Relaxed structures: LaPd4Sn6

The outermost plane of Sn on both faces of a (001) film of LaPd4Sn6 was replaced by Ge, In or Pb. The film has 22 atoms in its cell. They relaxed, at the in-plane lattice that an earlier step gave it.

A (001) film of LaPd4Sn6, about 10 Å thick (on the ordered crystal's own axes), relaxed in PBEsol:
22
Lattice="6.9889 0 0 0 6.9889 0 0 0 21.8582" pbc="T T F"
Sn 5.815 1.174 6.354
Sn 1.174 5.815 6.354
Pd 1.152 1.152 7.821
Pd 5.837 5.837 7.821
Sn 3.494 0 8.142
Sn 0 3.494 8.142
La 3.494 3.494 8.298
Pd 5.673 1.316 9.285
Pd 1.316 5.673 9.285
Sn 1.176 1.176 10.449
Sn 5.813 5.813 10.449
Sn 4.671 2.318 11.41
Sn 2.318 4.671 11.41
Pd 2.179 2.179 12.573
Pd 4.81 4.81 12.573
La 0 0 13.56
Sn 3.494 0 13.716
Sn 0 3.494 13.716
Pd 4.646 2.342 14.037
Pd 2.342 4.646 14.037
Sn 2.32 2.32 15.504
Sn 4.669 4.669 15.504

A (001) film of LaPd4Sn6, about 10 Å thick (on the ordered crystal's own axes), with Ge for the outermost Sn, relaxed in PBEsol:
22
Lattice="6.9889 0 0 0 6.9889 0 0 0 22.1509" pbc="T T F"
Ge 5.818 1.171 6.764
Ge 1.171 5.818 6.764
Pd 1.104 1.104 7.936
Pd 5.884 5.884 7.936
Sn 3.494 0 8.19
Sn 0 3.494 8.19
La 3.494 3.494 8.462
Pd 5.674 1.315 9.46
Pd 1.315 5.674 9.46
Sn 1.186 1.186 10.565
Sn 5.803 5.803 10.565
Sn 4.68 2.309 11.586
Sn 2.309 4.68 11.586
Pd 2.179 2.179 12.691
Pd 4.81 4.81 12.691
La 0 0 13.689
Sn 3.494 0 13.961
Sn 0 3.494 13.961
Pd 4.599 2.39 14.215
Pd 2.39 4.599 14.215
Ge 2.323 2.323 15.387
Ge 4.665 4.665 15.387

A (001) film of LaPd4Sn6, about 10 Å thick (on the ordered crystal's own axes), with In for the outermost Sn, relaxed in PBEsol:
22
Lattice="6.9889 0 0 0 6.9889 0 0 0 22.1509" pbc="T T F"
In 5.786 1.203 6.465
In 1.203 5.786 6.465
Pd 1.154 1.154 7.984
Pd 5.835 5.835 7.984
Sn 3.494 0 8.22
Sn 0 3.494 8.22
La 3.494 3.494 8.524
Pd 5.664 1.324 9.425
Pd 1.324 5.664 9.425
Sn 1.16 1.16 10.598
Sn 5.829 5.829 10.598
Sn 4.655 2.334 11.553
Sn 2.334 4.655 11.553
Pd 2.17 2.17 12.726
Pd 4.819 4.819 12.726
La 0 0 13.626
Sn 3.494 0 13.931
Sn 0 3.494 13.931
Pd 4.649 2.34 14.167
Pd 2.34 4.649 14.167
In 2.292 2.292 15.685
In 4.697 4.697 15.685

A (001) film of LaPd4Sn6, about 10 Å thick (on the ordered crystal's own axes), with Pb for the outermost Sn, relaxed in PBEsol:
22
Lattice="6.9889 0 0 0 6.9889 0 0 0 22.1509" pbc="T T F"
Pb 5.805 1.184 6.362
Pb 1.184 5.805 6.362
Pd 1.167 1.167 7.987
Pd 5.822 5.822 7.987
Sn 3.494 0 8.314
Sn 0 3.494 8.314
La 3.494 3.494 8.502
Pd 5.66 1.329 9.408
Pd 1.329 5.66 9.408
Sn 1.171 1.171 10.602
Sn 5.818 5.818 10.602
Sn 4.665 2.324 11.549
Sn 2.324 4.665 11.549
Pd 2.166 2.166 12.743
Pd 4.823 4.823 12.743
La 0 0 13.649
Sn 3.494 0 13.837
Sn 0 3.494 13.837
Pd 4.661 2.328 14.164
Pd 2.328 4.661 14.164
Pb 2.311 2.311 15.789
Pb 4.678 4.678 15.789
